Relaxed structures: Hf4InC2Sb

The outermost plane of Sb on both faces of a (11-20) film of Hf4InC2Sb was replaced by P, As or Bi. The film has 40 atoms in its cell. They relaxed, at the in-plane lattice that an earlier step gave it.

A (11-20) film of Hf4InC2Sb, about 8 Å thick (on the ordered crystal's own axes), relaxed in PBEsol:
40
Lattice="14.2457 0 0 0 5.7621 0 0 0 19.6544" pbc="T T F"
Sb 7.123 1.376 6.021
Hf 4.716 2.961 6.468
Hf 9.53 2.961 6.468
Hf 2.509 0.838 6.661
Hf 11.737 0.838 6.661
C 3.675 4.82 6.663
C 10.571 4.82 6.663
In 0 2.66 6.803
Sb 7.123 3.771 7.898
Hf 5.006 0.019 8.096
Hf 9.24 0.019 8.096
C 3.738 1.927 8.136
C 10.508 1.927 8.136
Hf 2.496 3.86 8.23
Hf 11.749 3.86 8.23
In 0 5.644 8.209
Sb 7.123 0.915 9.827
Hf 2.541 0.954 9.827
Hf 11.705 0.954 9.827
In 0 2.783 9.827
Hf 4.951 2.886 9.827
Hf 9.295 2.886 9.827
C 3.792 4.831 9.827
C 10.454 4.831 9.827
Hf 2.496 3.86 11.424
Hf 11.749 3.86 11.424
In 0 5.644 11.446
C 3.738 1.927 11.518
C 10.508 1.927 11.518
Hf 5.006 0.019 11.559
Hf 9.24 0.019 11.559
Sb 7.123 3.771 11.757
In 0 2.66 12.851
Hf 2.509 0.838 12.993
Hf 11.737 0.838 12.993
C 3.675 4.82 12.992
C 10.571 4.82 12.992
Hf 4.716 2.961 13.187
Hf 9.53 2.961 13.187
Sb 7.123 1.376 13.633

A (11-20) film of Hf4InC2Sb, about 8 Å thick (on the ordered crystal's own axes), relaxed in r2SCAN:
40
Lattice="14.2457 0 0 0 5.7621 0 0 0 19.6544" pbc="T T F"
Sb 7.123 1.414 5.91
Hf 4.689 2.964 6.394
Hf 9.557 2.964 6.394
Hf 2.506 0.838 6.613
Hf 11.74 0.838 6.613
C 3.676 4.823 6.64
C 10.57 4.823 6.64
In 0 2.662 6.779
Sb 7.123 3.747 7.844
Hf 5.015 0.013 8.068
Hf 9.231 0.013 8.068
C 3.753 1.925 8.108
C 10.493 1.925 8.108
Hf 2.497 3.86 8.221
Hf 11.749 3.86 8.221
In 0 5.653 8.203
Sb 7.123 0.885 9.827
Hf 2.55 0.958 9.827
Hf 11.696 0.958 9.827
In 0 2.781 9.827
Hf 4.966 2.876 9.827
Hf 9.279 2.876 9.827
C 3.811 4.831 9.827
C 10.435 4.831 9.827
Hf 2.497 3.86 11.433
Hf 11.749 3.86 11.433
C 3.753 1.925 11.547
C 10.493 1.925 11.547
In 0 5.653 11.451
Hf 5.015 0.013 11.586
Hf 9.231 0.013 11.586
Sb 7.123 3.747 11.81
In 0 2.662 12.875
Hf 2.506 0.838 13.041
Hf 11.74 0.838 13.041
C 3.676 4.823 13.014
C 10.57 4.823 13.014
Hf 4.689 2.964 13.26
Hf 9.557 2.964 13.26
Sb 7.123 1.414 13.744

A (11-20) film of Hf4InC2Sb, about 8 Å thick (on the ordered crystal's own axes), with P for the outermost Sb, relaxed in PBEsol:
40
Lattice="14.2457 0 0 0 5.7621 0 0 0 20.6126" pbc="T T F"
P 7.123 1.638 6.799
Hf 4.801 2.921 6.963
Hf 9.445 2.921 6.963
Hf 2.549 0.818 7.134
Hf 11.697 0.818 7.134
C 3.726 4.802 7.136
C 10.519 4.802 7.136
In 0 2.633 7.294
Sb 7.123 3.777 8.434
Hf 5.043 0.019 8.571
Hf 9.203 0.019 8.571
C 3.763 1.914 8.612
C 10.482 1.914 8.612
Hf 2.527 3.851 8.697
Hf 11.719 3.851 8.697
In 0 5.617 8.672
Hf 2.556 0.94 10.306
Sb 7.123 0.929 10.306
Hf 11.69 0.94 10.306
In 0 2.786 10.306
Hf 4.957 2.879 10.306
Hf 9.288 2.879 10.306
C 3.814 4.829 10.306
C 10.431 4.829 10.306
Hf 2.527 3.851 11.916
Hf 11.719 3.851 11.916
In 0 5.617 11.941
Hf 5.043 0.019 12.041
Hf 9.203 0.019 12.041
C 3.763 1.914 12
C 10.482 1.914 12
Sb 7.123 3.777 12.179
In 0 2.633 13.318
Hf 2.549 0.818 13.479
Hf 11.697 0.818 13.479
C 3.726 4.802 13.476
C 10.519 4.802 13.476
Hf 4.801 2.921 13.65
Hf 9.445 2.921 13.65
P 7.123 1.638 13.814

A (11-20) film of Hf4InC2Sb, about 8 Å thick (on the ordered crystal's own axes), with P for the outermost Sb, relaxed in r2SCAN:
40
Lattice="14.2457 0 0 0 5.7621 0 0 0 20.6126" pbc="T T F"
P 7.123 1.684 6.691
Hf 4.773 2.926 6.889
Hf 9.472 2.926 6.889
Hf 2.548 0.819 7.08
Hf 11.698 0.819 7.08
C 3.724 4.804 7.112
C 10.522 4.804 7.112
In 0 2.637 7.265
Sb 7.123 3.754 8.377
Hf 5.041 0.009 8.553
Hf 9.204 0.009 8.553
C 3.774 1.911 8.584
C 10.472 1.911 8.584
Hf 2.523 3.849 8.685
Hf 11.723 3.849 8.685
In 0 5.627 8.663
Hf 2.559 0.944 10.306
Sb 7.123 0.904 10.306
Hf 11.686 0.944 10.306
In 0 2.784 10.306
Hf 4.968 2.868 10.306
Hf 9.278 2.868 10.306
C 3.823 4.826 10.306
C 10.422 4.826 10.306
Hf 2.523 3.849 11.928
Hf 11.723 3.849 11.928
In 0 5.627 11.949
C 3.774 1.911 12.029
C 10.472 1.911 12.029
Hf 5.041 0.009 12.059
Hf 9.204 0.009 12.059
Sb 7.123 3.754 12.236
In 0 2.637 13.348
Hf 2.548 0.819 13.532
Hf 11.698 0.819 13.532
C 3.724 4.804 13.501
C 10.522 4.804 13.501
Hf 4.773 2.926 13.724
Hf 9.472 2.926 13.724
P 7.123 1.684 13.921

A (11-20) film of Hf4InC2Sb, about 8 Å thick (on the ordered crystal's own axes), with As for the outermost Sb, relaxed in PBEsol:
40
Lattice="14.2457 0 0 0 5.7621 0 0 0 20.6126" pbc="T T F"
As 7.123 1.547 6.698
Hf 4.771 2.934 6.957
Hf 9.475 2.934 6.957
Hf 2.535 0.824 7.135
Hf 11.711 0.824 7.135
C 3.709 4.808 7.138
C 10.537 4.808 7.138
In 0 2.642 7.291
Sb 7.123 3.778 8.413
Hf 5.03 0.019 8.573
Hf 9.216 0.019 8.573
C 3.755 1.919 8.613
C 10.491 1.919 8.613
Hf 2.517 3.854 8.701
Hf 11.729 3.854 8.701
In 0 5.626 8.677
Hf 2.551 0.945 10.306
Sb 7.123 0.923 10.306
Hf 11.695 0.945 10.306
In 0 2.786 10.306
Hf 4.956 2.881 10.306
Hf 9.29 2.881 10.306
C 3.807 4.83 10.306
C 10.439 4.83 10.306
Hf 2.517 3.854 11.911
Hf 11.729 3.854 11.911
In 0 5.626 11.935
Hf 5.03 0.019 12.039
Hf 9.216 0.019 12.039
C 3.755 1.919 12
C 10.491 1.919 12
Sb 7.123 3.778 12.199
In 0 2.642 13.322
Hf 2.535 0.824 13.477
Hf 11.711 0.824 13.477
C 3.709 4.808 13.475
C 10.537 4.808 13.475
Hf 4.771 2.934 13.655
Hf 9.475 2.934 13.655
As 7.123 1.547 13.915

A (11-20) film of Hf4InC2Sb, about 8 Å thick (on the ordered crystal's own axes), with As for the outermost Sb, relaxed in r2SCAN:
40
Lattice="14.2457 0 0 0 5.7621 0 0 0 20.6126" pbc="T T F"
As 7.123 1.587 6.6
Hf 4.746 2.938 6.885
Hf 9.5 2.938 6.885
Hf 2.535 0.825 7.084
Hf 11.711 0.825 7.084
C 3.71 4.81 7.114
C 10.536 4.81 7.114
In 0 2.646 7.263
Sb 7.123 3.755 8.36
Hf 5.033 0.011 8.552
Hf 9.212 0.011 8.552
C 3.767 1.916 8.585
C 10.478 1.916 8.585
Hf 2.515 3.853 8.69
Hf 11.731 3.853 8.69
In 0 5.636 8.67
Hf 2.557 0.949 10.306
Sb 7.123 0.897 10.306
Hf 11.689 0.949 10.306
In 0 2.784 10.306
Hf 4.968 2.872 10.306
Hf 9.278 2.872 10.306
C 3.82 4.827 10.306
C 10.426 4.827 10.306
Hf 2.515 3.853 11.923
Hf 11.731 3.853 11.923
In 0 5.636 11.943
C 3.767 1.916 12.028
C 10.478 1.916 12.028
Hf 5.033 0.011 12.061
Hf 9.212 0.011 12.061
Sb 7.123 3.755 12.253
In 0 2.646 13.349
Hf 2.535 0.825 13.529
Hf 11.711 0.825 13.529
C 3.71 4.81 13.499
C 10.536 4.81 13.499
Hf 4.746 2.938 13.728
Hf 9.5 2.938 13.728
As 7.123 1.587 14.013

A (11-20) film of Hf4InC2Sb, about 8 Å thick (on the ordered crystal's own axes), with Bi for the outermost Sb, relaxed in PBEsol:
40
Lattice="14.2457 0 0 0 5.7621 0 0 0 20.6126" pbc="T T F"
Bi 7.123 1.331 6.381
Hf 4.696 2.972 6.944
Hf 9.549 2.972 6.944
Hf 2.502 0.842 7.141
Hf 11.744 0.842 7.141
C 3.664 4.823 7.145
C 10.582 4.823 7.145
In 0 2.663 7.278
Sb 7.123 3.771 8.353
Hf 4.993 0.017 8.584
Hf 9.253 0.017 8.584
C 3.732 1.929 8.616
C 10.514 1.929 8.616
Hf 2.488 3.86 8.713
Hf 11.758 3.86 8.713
In 0 5.648 8.689
Sb 7.123 0.913 10.306
Hf 2.534 0.957 10.306
Hf 11.711 0.957 10.306
In 0 2.782 10.306
Hf 4.95 2.885 10.306
Hf 9.296 2.885 10.306
C 3.786 4.83 10.306
C 10.46 4.83 10.306
Hf 2.488 3.86 11.9
Hf 11.758 3.86 11.9
In 0 5.648 11.923
Hf 4.993 0.017 12.029
Hf 9.253 0.017 12.029
C 3.732 1.929 11.997
C 10.514 1.929 11.997
Sb 7.123 3.771 12.259
In 0 2.663 13.334
Hf 2.502 0.842 13.472
Hf 11.744 0.842 13.472
C 3.664 4.823 13.467
C 10.582 4.823 13.467
Hf 4.696 2.972 13.669
Hf 9.549 2.972 13.669
Bi 7.123 1.331 14.232

A (11-20) film of Hf4InC2Sb, about 8 Å thick (on the ordered crystal's own axes), with Bi for the outermost Sb, relaxed in r2SCAN:
40
Lattice="14.2457 0 0 0 5.7621 0 0 0 20.6126" pbc="T T F"
Bi 7.123 1.375 6.27
Hf 4.672 2.974 6.872
Hf 9.574 2.974 6.872
Hf 2.498 0.841 7.095
Hf 11.747 0.841 7.095
C 3.666 4.825 7.123
C 10.58 4.825 7.123
In 0 2.666 7.254
Sb 7.123 3.75 8.299
Hf 5.003 0.011 8.558
Hf 9.243 0.011 8.558
C 3.747 1.926 8.588
C 10.499 1.926 8.588
Hf 2.489 3.859 8.704
Hf 11.757 3.859 8.704
In 0 5.657 8.685
Sb 7.123 0.885 10.306
Hf 2.544 0.961 10.306
Hf 11.702 0.961 10.306
In 0 2.78 10.306
Hf 4.966 2.875 10.306
Hf 9.28 2.875 10.306
C 3.805 4.83 10.306
C 10.441 4.83 10.306
Hf 2.489 3.859 11.909
Hf 11.757 3.859 11.909
In 0 5.657 11.928
C 3.747 1.926 12.025
C 10.499 1.926 12.025
Hf 5.003 0.011 12.055
Hf 9.243 0.011 12.055
Sb 7.123 3.75 12.313
In 0 2.666 13.359
Hf 2.498 0.841 13.517
Hf 11.747 0.841 13.517
C 3.666 4.825 13.49
C 10.58 4.825 13.49
Hf 4.672 2.974 13.741
Hf 9.574 2.974 13.741
Bi 7.123 1.375 14.343
